HfTiRuPtSb2 (Cc)

This crystal was modelled from Ti2RuPtSb2 (I-42d) by replacing 50% of the Ti by Hf in an ordered pattern.

Our DFT code relaxed the cell in HSE06, with our DFT code's soft PAW datasets, plane waves to 420 eV, Gaussian smearing of 0.02 eV, and energies, forces and stresses corrected to twice the k-points along each axis by r2SCAN's change. That geometry also served for TASK (VASP). A copy was also relaxed with r2SCAN (our DFT code) and the machine-learned potential SevenNet-l3i5.

Computing times, on virtual CPUs of a shared AMD EPYC server
Method | k-points | One run
HSE06 (our DFT code) | 3×3×3 | 1.7 min on 2 CPUs
r2SCAN (our DFT code) | 6×6×6 | 3.2 min on 2 CPUs
GLLB-SC (GPAW) | 6×6×6 | not given
TASK (VASP) | 6×6×6 | not given
r2SCANh (VASP) | 3×3×3 | not given
SevenNet-l3i5 | n/a | under 1 s on 1 CPU
One run is the wall time to compute the 12-atom cell from scratch, at fixed geometry with those k-points, plus any analysis of its bands, orbitals and charges, which differs between methods. Semilocal runs correct the energies, forces and stresses of HSE06 (our DFT code) for a coarse k-mesh, and a single run's time leaves them out.

Spin-orbit coupling is left out of the properties listed below, though the crystal holds Pt and Sb. TASK is a meta-GGA for band gaps, whose exchange depends strongly on the kinetic energy density, with LDA correlation. The HSE06 k-mesh is coarse, which can put its gap about 0.05 eV off.

The crystal is monoclinic, Cc (No. 9), with a = 8.792 Å, b = 8.789 Å, c = 7.585 Å, β = 125.2°. Its sites are Hf 4a (0.003, 0.373, 1/4); Ti 4a (0.496, 0.380, 0.250); Ru 4a (0.380, 0.620, 0.000); Sb 4a (0.247, 0.130, 0.250), 4a (0.254, 0.622, 0.249); Pt 4a (0.371, 0.128, 0.000).

Property | Method and value
Band gap (eV) | HSE06 gives 1.57, r2SCAN gives 1.15, TASK gives 1.32
Formation energy (eV/atom) | HSE06 gives −0.998, r2SCAN gives −0.890, SevenNet-l3i5 gives −0.773
Volume per atom (Å³) | HSE06 gives 19.95, r2SCAN gives 20.18, SevenNet-l3i5 gives 20.65
Bulk modulus (GPa) | SevenNet-l3i5 gives 153
Harmonic-mean hole mass (m_e) | r2SCAN gives 0.48
Shear modulus (GPa) | SevenNet-l3i5 gives 42

PBEsol in our DFT code disagrees on the shear modulus, giving 64 GPa.

At 0 K, HSE06 finds no imaginary vibration at the zone centre. Its HSE06 energy of mixing from Ti2RuPtSb2 and Hf2RuPtSb2 in the I-42d structure is +7 meV/atom.